Relaxed structures: Mg2Sn5ZnO8

In Mg2Sn5ZnO8, every Sn atom was replaced by Cu, Ge or Cd. Each began in the structure of Mg2Sn5ZnO8, and the atoms and the lattice relaxed within its symmetry.

Mg2Ge5ZnO8 (P4mm), held on the lattice of Mg2Sn5ZnO8, relaxed in rev-vdW-DF2 (VASP):
{"group": "P4mm", "cell": {"a": 3.905, "c": 17.375}, "sites": [["Ge", "1a", 0, 0, 0.063], ["Ge", "1a", 0, 0, 0.806], ["Ge", "1b", 0.5, 0.5, 0.2104], ["Ge", "1b", 0.5, 0.5, 0.6973], ["Ge", "1b", 0.5, 0.5, 0.9548], ["Mg", "1a", 0, 0, 0.2835], ["Mg", "1b", 0.5, 0.5, 0.4745], ["O", "2c", 0, 0.5, 0.0083], ["O", "2c", 0, 0.5, 0.2629], ["O", "2c", 0, 0.5, 0.4833], ["O", "2c", 0, 0.5, 0.7508], ["Zn", "1a", 0, 0, 0.4999]]}
